Relaxed structures: YCuO3

Films of YCuO3 with (100) faces were cut to different thicknesses. Each has the bulk's composition, and bare surfaces. Indices refer to the conventional cell of the ordered crystal (Pnma). The in-plane lattice was held at the bulk's, and all atoms relaxed.

YCuO3 (Pnma), relaxed in HSE06:
{"group": "Pnma", "cell": {"a": 6.31, "b": 6.882, "c": 5.216}, "sites": [["Cu", "4a", 0, 0, 0], ["O", "4c", 0.0475, 0.75, 0.1208], ["O", "8d", 0.1468, 0.5499, 0.709], ["Y", "4c", 0.106, 0.25, 0.4796]]}

YCuO3 (Pnma), relaxed in PBEsol:
{"group": "Pnma", "cell": {"a": 6.177, "b": 6.931, "c": 5.172}, "sites": [["Cu", "4a", 0, 0, 0], ["O", "4c", 0.0461, 0.75, 0.1217], ["O", "8d", 0.158, 0.5496, 0.7056], ["Y", "4c", 0.1036, 0.25, 0.4735]]}

The (100) surface of YCuO3 (Pnma), 6.2 Å film, relaxed in HSE06:
20
Lattice="6.8819 0 0 0 5.2164 0 0 0 18.0403" pbc="T T F"
O 3.658 4.221 6.603
O 6.665 4.221 6.603
O 5.161 2.007 7.105
Y 1.72 5.14 7.092
Cu 3.477 2.624 7.408
Cu 6.846 2.624 7.408
O 1.72 3.106 7.753
Y 5.161 5.127 8.024
O 0.292 1.114 8.378
O 3.149 1.114 8.378
O 3.733 3.722 9.662
O 6.59 3.722 9.662
Y 1.72 2.519 10.016
O 5.161 0.498 10.287
Cu 0.036 0.016 10.633
Cu 3.405 0.016 10.633
Y 5.161 2.532 10.948
O 1.72 4.615 10.935
O 0.217 1.613 11.437
O 3.224 1.613 11.437

The (100) surface of YCuO3 (Pnma), 6.2 Å film, relaxed in PBEsol:
20
Lattice="6.9307 0 0 0 5.1724 0 0 0 18.0403" pbc="T T F"
O 3.671 4.211 6.611
O 6.725 4.211 6.611
O 5.198 1.977 7.132
Y 1.733 5.12 7.115
Cu 3.505 2.603 7.436
Cu 6.891 2.603 7.436
O 1.733 3.073 7.762
Y 5.198 5.048 8.034
O 0.292 1.095 8.445
O 3.173 1.095 8.445
O 3.757 3.681 9.595
O 6.639 3.681 9.595
Y 1.733 2.462 10.007
O 5.198 0.486 10.278
Cu 0.04 0.017 10.604
Cu 3.425 0.017 10.604
Y 5.198 2.534 10.926
O 1.733 4.563 10.908
O 0.205 1.625 11.429
O 3.26 1.625 11.429

The (100) surface of YCuO3 (Pnma), 6.2 Å film, relaxed in r2SCAN:
20
Lattice="6.9604 0 0 0 5.1989 0 0 0 18.0403" pbc="T T F"
O 3.689 4.221 6.609
O 6.752 4.221 6.609
Y 1.74 5.141 7.106
O 5.22 2.005 7.158
Cu 3.517 2.616 7.432
Cu 6.924 2.616 7.432
O 1.74 3.081 7.743
Y 5.22 5.081 8.03
O 0.295 1.105 8.432
O 3.185 1.105 8.432
O 3.775 3.705 9.609
O 6.665 3.705 9.609
Y 1.74 2.482 10.011
O 5.22 0.481 10.297
Cu 0.037 0.017 10.608
Cu 3.443 0.017 10.608
Y 5.22 2.542 10.934
O 1.74 4.605 10.883
O 0.209 1.622 11.432
O 3.272 1.622 11.432

The (100) surface of YCuO3 (Pnma), 9.3 Å film, relaxed in HSE06:
30
Lattice="6.8819 0 0 0 5.2164 0 0 0 21.1289" pbc="T T F"
O 3.67 4.247 6.584
O 6.653 4.247 6.584
O 5.161 2.018 7.05
Y 1.72 5.166 7.029
Cu 3.486 2.649 7.384
Cu 6.837 2.649 7.384
O 1.72 3.141 7.713
Y 5.161 5.163 8.027
O 0.31 1.131 8.346
O 3.13 1.131 8.346
O 3.767 3.701 9.635
O 6.556 3.701 9.635
Y 1.72 2.495 9.93
O 5.161 0.616 10.276
Cu 0 0 10.564
Cu 3.441 0 10.564
O 1.72 4.6 10.853
Y 5.161 2.721 11.199
O 0.326 1.516 11.494
O 3.115 1.516 11.494
O 3.751 4.086 12.783
O 6.571 4.086 12.783
Y 1.72 0.054 13.102
O 5.161 2.075 13.416
Cu 0.045 2.568 13.745
Cu 3.396 2.568 13.745
Y 5.161 0.051 14.1
O 1.72 3.198 14.079
O 0.229 0.97 14.545
O 3.212 0.97 14.545

The (100) surface of YCuO3 (Pnma), 9.3 Å film, relaxed in PBEsol:
30
Lattice="6.9307 0 0 0 5.1724 0 0 0 21.1289" pbc="T T F"
O 3.681 4.23 6.625
O 6.715 4.23 6.625
O 5.198 1.978 7.101
Y 1.733 5.139 7.087
Cu 3.517 2.617 7.446
Cu 6.879 2.617 7.446
O 1.733 3.096 7.747
Y 5.198 5.074 8.065
O 0.309 1.104 8.453
O 3.156 1.104 8.453
O 3.793 3.653 9.593
O 6.603 3.653 9.593
Y 1.733 2.445 9.953
O 5.198 0.615 10.292
Cu 0 0 10.564
Cu 3.465 0 10.564
O 1.733 4.557 10.837
Y 5.198 2.727 11.176
O 0.328 1.519 11.536
O 3.138 1.519 11.536
O 3.775 4.069 12.676
O 6.621 4.069 12.676
Y 1.733 0.099 13.064
O 5.198 2.077 13.382
Cu 0.052 2.555 13.683
Cu 3.414 2.555 13.683
Y 5.198 0.033 14.042
O 1.733 3.194 14.028
O 0.215 0.943 14.504
O 3.25 0.943 14.504

The (100) surface of YCuO3 (Pnma), 9.3 Å film, relaxed in r2SCAN:
30
Lattice="6.9604 0 0 0 5.1989 0 0 0 21.1289" pbc="T T F"
O 3.7 4.243 6.614
O 6.741 4.243 6.614
O 5.22 2.008 7.11
Y 1.74 5.162 7.069
Cu 3.529 2.634 7.431
Cu 6.912 2.634 7.431
O 1.74 3.108 7.723
Y 5.22 5.112 8.053
O 0.311 1.117 8.427
O 3.169 1.117 8.427
O 3.809 3.681 9.601
O 6.631 3.681 9.601
Y 1.74 2.467 9.949
O 5.22 0.604 10.305
Cu 0 0 10.564
Cu 3.48 0 10.564
O 1.74 4.595 10.824
Y 5.22 2.732 11.18
O 0.329 1.518 11.528
O 3.151 1.518 11.528
O 3.792 4.081 12.702
O 6.649 4.081 12.702
Y 1.74 0.086 13.076
O 5.22 2.091 13.406
Cu 0.049 2.565 13.698
Cu 3.432 2.565 13.698
O 1.74 3.19 14.019
Y 5.22 0.037 14.06
O 0.219 0.956 14.515
O 3.261 0.956 14.515

The (100) surface of YCuO3 (Pnma), 12.4 Å film, relaxed in HSE06:
40
Lattice="6.8819 0 0 0 5.2164 0 0 0 24.2176" pbc="T T F"
O 3.671 4.237 6.553
O 6.652 4.237 6.553
O 5.161 2.008 7.015
Y 1.72 5.157 6.994
Cu 3.487 2.639 7.351
Cu 6.836 2.639 7.351
O 1.72 3.133 7.68
Y 5.161 5.153 7.996
O 0.312 1.121 8.311
O 3.129 1.121 8.311
O 3.772 3.685 9.612
O 6.551 3.685 9.612
Y 1.72 2.481 9.893
O 5.161 0.611 10.232
Cu 3.449 5.2 10.541
Cu 6.874 5.2 10.541
O 1.72 4.583 10.82
Y 5.161 2.699 11.193
O 0.338 1.503 11.469
O 3.103 1.503 11.469
O 3.779 4.111 12.748
O 6.544 4.111 12.748
Y 1.72 0.091 13.024
O 5.161 1.975 13.398
Cu 0.008 2.592 13.677
Cu 3.433 2.592 13.677
O 1.72 3.219 13.985
Y 5.161 5.089 14.325
O 0.331 1.077 14.606
O 3.11 1.077 14.606
O 3.752 3.729 15.906
O 6.57 3.729 15.906
Y 1.72 2.545 16.222
O 5.161 0.525 16.538
Cu 0.046 0.031 16.867
Cu 3.395 0.031 16.867
Y 5.161 2.549 17.223
O 1.72 4.616 17.202
O 0.23 1.629 17.665
O 3.211 1.629 17.665

The (100) surface of YCuO3 (Pnma), 12.4 Å film, relaxed in PBEsol:
40
Lattice="6.9307 0 0 0 5.1724 0 0 0 24.2176" pbc="T T F"
O 3.681 4.222 6.626
O 6.715 4.222 6.626
O 5.198 1.97 7.099
Y 1.733 5.132 7.088
Cu 3.518 2.61 7.447
Cu 6.878 2.61 7.447
O 1.733 3.089 7.748
Y 5.198 5.065 8.067
O 0.31 1.097 8.454
O 3.156 1.097 8.454
O 3.798 3.643 9.601
O 6.598 3.643 9.601
Y 1.733 2.437 9.949
O 5.198 0.618 10.277
Cu 3.475 5.164 10.574
Cu 6.921 5.164 10.574
O 1.733 4.548 10.833
Y 5.198 2.713 11.2
O 0.339 1.514 11.549
O 3.127 1.514 11.549
O 3.804 4.1 12.669
O 6.592 4.1 12.669
Y 1.733 0.126 13.018
O 5.198 1.962 13.385
Cu 0.009 2.578 13.643
Cu 3.456 2.578 13.643
O 1.733 3.204 13.941
Y 5.198 5.023 14.268
O 0.332 1.057 14.616
O 3.133 1.057 14.616
O 3.775 3.683 15.764
O 6.621 3.683 15.764
Y 1.733 2.479 16.151
O 5.198 0.503 16.47
Cu 0.052 0.023 16.771
Cu 3.413 0.023 16.771
Y 5.198 2.546 17.13
O 1.733 4.556 17.118
O 0.215 1.636 17.591
O 3.25 1.636 17.591

The (100) surface of YCuO3 (Pnma), 12.4 Å film, relaxed in r2SCAN:
40
Lattice="6.9604 0 0 0 5.1989 0 0 0 24.2176" pbc="T T F"
O 3.7 4.234 6.605
O 6.741 4.234 6.605
O 5.22 2 7.098
Y 1.74 5.155 7.058
Cu 3.529 2.626 7.422
Cu 6.911 2.626 7.422
O 1.74 3.101 7.713
Y 5.22 5.103 8.044
O 0.312 1.109 8.417
O 3.168 1.109 8.417
O 3.814 3.668 9.601
O 6.627 3.668 9.601
Y 1.74 2.457 9.935
O 5.22 0.605 10.278
Cu 3.489 5.188 10.564
Cu 6.951 5.188 10.564
O 1.74 4.582 10.813
Y 5.22 2.714 11.195
O 0.34 1.51 11.529
O 3.141 1.51 11.529
O 3.82 4.109 12.689
O 6.621 4.109 12.689
Y 1.74 0.114 13.023
O 5.22 1.983 13.405
Cu 0.009 2.588 13.654
Cu 3.471 2.588 13.654
O 1.74 3.205 13.939
Y 5.22 5.056 14.283
O 0.334 1.069 14.617
O 3.146 1.069 14.617
O 3.793 3.709 15.801
O 6.648 3.709 15.801
Y 1.74 2.504 16.174
O 5.22 0.501 16.504
Cu 0.049 0.026 16.796
Cu 3.431 0.026 16.796
O 1.74 4.599 17.12
Y 5.22 2.555 17.16
O 0.219 1.635 17.613
O 3.261 1.635 17.613
